Relaxed structures: GaAlBP3

One point defect at a time was put into GaAlBP3: Ga vacancy (site 2 of 2); Li interstitial. The perfect cell has 36 atoms. Its lattice was held, and the atoms relaxed.

GaAlBP3 (Cm), relaxed in r2SCAN:
{"group": "Cm", "cell": {"a": 12.12, "b": 3.608, "c": 10.467, "beta": 115.59}, "sites": [["Al", "2a", 0.004, 0, 0.5019], ["Al", "2a", 0.3288, 0, 0.6638], ["B", "2a", 0.1658, 0.5, 0.3275], ["B", "2a", 0.1676, 0.5, 0.8326], ["Ga", "2a", 0.0042, 0, 0.0013], ["Ga", "2a", 0.3299, 0, 0.1645], ["P", "2a", 0.0165, 0.5, 0.1461], ["P", "2a", 0.0181, 0.5, 0.6495], ["P", "2a", 0.166, 0, 0.4323], ["P", "2a", 0.1673, 0, 0.9363], ["P", "2a", 0.3159, 0.5, 0.7976], ["P", "2a", 0.3161, 0.5, 0.2967]]}

GaAlBP3 (Cm), relaxed in PBEsol:
{"group": "Cm", "cell": {"a": 12.084, "b": 3.587, "c": 10.448, "beta": 115.62}, "sites": [["Al", "2a", 0.0043, 0, 0.5019], ["Al", "2a", 0.3283, 0, 0.663], ["B", "2a", 0.1656, 0.5, 0.3276], ["B", "2a", 0.1678, 0.5, 0.8338], ["Ga", "2a", 0.0042, 0, 0.0007], ["Ga", "2a", 0.33, 0, 0.1644], ["P", "2a", 0.0169, 0.5, 0.1465], ["P", "2a", 0.019, 0.5, 0.651], ["P", "2a", 0.1658, 0, 0.4305], ["P", "2a", 0.1675, 0, 0.9357], ["P", "2a", 0.3152, 0.5, 0.7979], ["P", "2a", 0.3155, 0.5, 0.297]]}

GaAlBP3 (Cm), relaxed in r2SCAN+D4:
{"group": "Cm", "cell": {"a": 12.081, "b": 3.594, "c": 10.435, "beta": 115.59}, "sites": [["Al", "2a", 0.004, 0, 0.5018], ["Al", "2a", 0.3287, 0, 0.6636], ["B", "2a", 0.1657, 0.5, 0.3276], ["B", "2a", 0.1676, 0.5, 0.833], ["Ga", "2a", 0.0041, 0, 0.001], ["Ga", "2a", 0.33, 0, 0.1645], ["P", "2a", 0.0165, 0.5, 0.146], ["P", "2a", 0.0181, 0.5, 0.6496], ["P", "2a", 0.166, 0, 0.4322], ["P", "2a", 0.1673, 0, 0.9364], ["P", "2a", 0.3159, 0.5, 0.7976], ["P", "2a", 0.3161, 0.5, 0.2967]]}

A neutral Ga vacancy (site 2 of 2) in GaAlBP3 (Cm), 36-atom cell, relaxed in r2SCAN:
35
Lattice="-6.0597 -5.4123 0.0367 -6.0597 5.4123 0.0367 4.4637 0 -9.4675" pbc="T T T"
Ga -1.555 -1.771 -9.386
Ga -7.576 0 -9.358
Ga -1.555 1.771 -9.386
P -2.048 -3.604 -8.035
P -2.132 0 -8.049
P -2.048 3.604 -8.035
Ga -4.395 -3.476 -7.858
Ga -4.395 3.476 -7.858
P 0.903 0 -6.692
P -5.166 -1.564 -6.621
P -5.166 1.564 -6.621
B -1.066 0 -6.38
B -7.106 -1.758 -6.289
B -7.106 1.758 -6.289
P -1.494 -1.804 -5.354
P -1.494 1.804 -5.354
P -7.609 0 -5.283
Al -3.788 -1.766 -4.71
Al -9.884 0 -4.661
Al -3.788 1.766 -4.71
P -4.28 -3.602 -3.306
P -4.251 0 -3.252
P -4.28 3.602 -3.306
Al -0.573 -1.806 -3.17
Al -0.573 1.806 -3.17
Al -6.622 0 -3.12
P -7.372 -1.808 -1.857
P -1.31 0 -1.887
P -7.372 1.808 -1.857
B -9.33 -1.792 -1.532
B -3.264 0 -1.526
B -9.33 1.792 -1.532
P -3.744 -1.825 -0.577
P -9.793 0 -0.585
P -3.744 1.825 -0.577

A neutral Ga vacancy (site 2 of 2) in GaAlBP3 (Cm), 36-atom cell, relaxed in PBEsol:
35
Lattice="-6.042 -5.3801 0.0397 -6.042 5.3801 0.0397 4.4553 0 -9.4507" pbc="T T T"
Ga -1.54 -1.715 -9.355
Ga -7.538 0 -9.365
Ga -1.54 1.715 -9.355
P -2.035 -3.577 -8.011
P -2.228 0 -7.954
P -2.035 3.577 -8.011
Ga -4.382 -3.421 -7.833
Ga -4.382 3.421 -7.833
P 0.907 0 -6.686
P -5.149 -1.446 -6.639
P -5.149 1.446 -6.639
B -1.04 0 -6.377
B -7.075 -1.734 -6.274
B -7.075 1.734 -6.274
P -1.462 -1.805 -5.366
P -1.462 1.805 -5.366
P -7.59 0 -5.277
Al -3.764 -1.751 -4.724
Al 2.222 0 -4.728
Al -3.764 1.751 -4.724
P -4.258 -3.57 -3.287
P -4.258 3.57 -3.287
Al -0.565 -1.806 -3.174
P -4.223 0 -3.232
Al -0.565 1.806 -3.174
Al -6.596 0 -3.122
P -1.317 0 -1.883
P -7.362 -1.793 -1.826
P -7.362 1.793 -1.826
B -9.314 -1.781 -1.514
B -3.253 0 -1.51
B -9.314 1.781 -1.514
P -3.732 -1.812 -0.575
P -9.751 0 -0.554
P -3.732 1.812 -0.575

A neutral Ga vacancy (site 2 of 2) in GaAlBP3 (Cm), 36-atom cell, relaxed in r2SCAN+D4:
35
Lattice="-6.0402 -5.3906 0.037 -6.0402 5.3906 0.037 4.4498 0 -9.4382" pbc="T T T"
Ga -1.551 -1.762 -9.357
Ga -1.551 1.762 -9.357
Ga -7.548 0 -9.329
P -2.042 -3.589 -8.009
P -2.143 0 -8.023
P -2.042 3.589 -8.009
Ga -4.38 -3.452 -7.832
Ga -4.38 3.452 -7.832
P 0.897 0 -6.677
P -5.146 -1.527 -6.608
P -5.146 1.527 -6.608
B -1.068 0 -6.362
B -7.082 -1.746 -6.268
B -7.082 1.746 -6.268
P -1.484 -1.8 -5.34
P -7.589 0 -5.264
P -1.484 1.8 -5.34
Al -3.773 -1.759 -4.698
Al 2.222 0 -4.723
Al -3.773 1.759 -4.698
P -4.266 -3.587 -3.296
P -4.266 3.587 -3.296
Al -0.569 -1.799 -3.161
P -4.231 0 -3.239
Al -0.569 1.799 -3.161
Al -6.598 0 -3.111
P -7.348 -1.801 -1.85
P -1.303 0 -1.88
P -7.348 1.801 -1.85
B -9.302 -1.784 -1.524
B -3.253 0 -1.515
B -9.302 1.784 -1.524
P -3.732 -1.818 -0.572
P -9.754 0 -0.57
P -3.732 1.818 -0.572

A neutral Li interstitial in GaAlBP3 (Cm), 36-atom cell, relaxed in r2SCAN:
37
Lattice="-6.0597 -5.4123 0.0367 -6.0597 5.4123 0.0367 4.4637 0 -9.4675" pbc="T T T"
Ga -1.545 -5.359 -9.418
Ga -1.545 1.848 -9.418
P -2.08 -3.576 -8.035
P -2.08 0.065 -8.035
P -1.986 3.657 -8.033
Ga -4.424 -3.543 -7.845
Ga -4.424 0.033 -7.845
Ga -4.271 3.657 -7.842
Li -0.552 -1.755 -7.385
P -5.153 -1.755 -6.563
P 0.918 0.067 -6.603
P -5.141 1.835 -6.566
B -7.106 -1.755 -6.266
B -1.076 0.115 -6.292
B -7.135 1.786 -6.255
P -1.559 -1.755 -5.257
P -7.585 0.037 -5.293
P -1.525 1.865 -5.33
Al -3.829 -1.755 -4.617
Al -9.852 0.054 -4.587
Al -3.792 1.847 -4.624
P -4.3 3.657 -3.255
P -4.295 -3.561 -3.231
P -4.295 0.051 -3.231
Al -0.59 1.825 -3.152
Al -0.586 -1.755 -3.109
Al -6.65 0.076 -3.115
P -7.444 -1.755 -1.913
P -1.355 0.047 -1.865
P -7.415 1.854 -1.828
B -3.304 -3.564 -1.507
B -9.376 -1.755 -1.497
B -3.304 0.053 -1.507
P -3.753 1.854 -0.566
P -3.768 -1.755 -0.531
P -9.812 0.047 -0.529
Ga -6.104 -1.755 -0.047

A neutral Li interstitial in GaAlBP3 (Cm), 36-atom cell, relaxed in PBEsol:
37
Lattice="-6.042 -5.3801 0.0397 -6.042 5.3801 0.0397 4.4553 0 -9.4507" pbc="T T T"
Ga -1.532 -5.323 -9.404
Ga -1.532 1.833 -9.404
P -2.072 -3.552 -8.014
P -2.072 0.062 -8.014
P -1.962 3.635 -8.013
Ga -4.409 -3.522 -7.827
Ga -4.409 0.032 -7.827
Ga -4.239 3.635 -7.817
Li -0.531 -1.745 -7.408
P 0.913 0.065 -6.583
P -5.141 -1.745 -6.54
P -5.129 1.825 -6.543
B -1.07 -3.585 -6.283
B -1.07 0.095 -6.283
B -7.081 -1.745 -6.247
P -1.546 -1.745 -5.264
P -7.555 0.04 -5.294
P -1.513 1.851 -5.334
Al -3.813 -1.745 -4.603
Al -9.815 0.056 -4.57
Al -3.773 1.835 -4.609
P -4.276 -3.539 -3.202
P -4.276 0.049 -3.202
Al -0.588 1.809 -3.155
P -4.284 3.635 -3.231
Al -0.584 -1.745 -3.109
Al -6.63 0.081 -3.115
P -7.44 -1.745 -1.916
P -1.363 0.046 -1.853
P -7.405 1.845 -1.813
B -3.297 -3.537 -1.488
B -9.353 -1.745 -1.481
B -3.297 0.048 -1.488
P -3.737 1.843 -0.566
P -3.757 -1.745 -0.523
P -9.779 0.048 -0.526
Ga -6.097 -1.745 -0.061

A neutral Li interstitial in GaAlBP3 (Cm), 36-atom cell, relaxed in r2SCAN+D4:
37
Lattice="-6.0402 -5.3906 0.037 -6.0402 5.3906 0.037 4.4498 0 -9.4382" pbc="T T T"
Ga -1.539 -5.337 -9.39
Ga -1.539 1.84 -9.39
P -2.073 -3.561 -8.01
P -2.073 0.065 -8.01
P -1.977 3.642 -8.008
Ga -4.409 -3.529 -7.821
Ga -4.409 0.032 -7.821
Ga -4.254 3.642 -7.816
Li -0.547 -1.748 -7.368
P 0.916 0.066 -6.582
P -5.135 -1.748 -6.541
P -5.124 1.828 -6.545
B -1.073 -3.607 -6.272
B -1.073 0.11 -6.272
B -7.083 -1.748 -6.244
P -7.56 0.038 -5.278
P -1.52 1.856 -5.315
P -1.553 -1.748 -5.242
Al -3.815 -1.748 -4.603
Al -9.819 0.055 -4.573
Al -3.779 1.839 -4.61
P -4.281 -3.547 -3.218
P -4.281 0.05 -3.218
P -4.286 3.642 -3.243
Al -0.584 -1.748 -3.101
Al -6.628 0.077 -3.107
Al -0.588 1.817 -3.144
P -7.422 -1.748 -1.908
P -1.352 0.047 -1.858
P -7.392 1.847 -1.821
B -3.295 -3.549 -1.498
B -9.347 -1.748 -1.489
B -3.295 0.052 -1.498
P -3.74 1.847 -0.563
P -3.756 -1.748 -0.527
P -9.781 0.047 -0.526
Ga -6.086 -1.748 -0.05
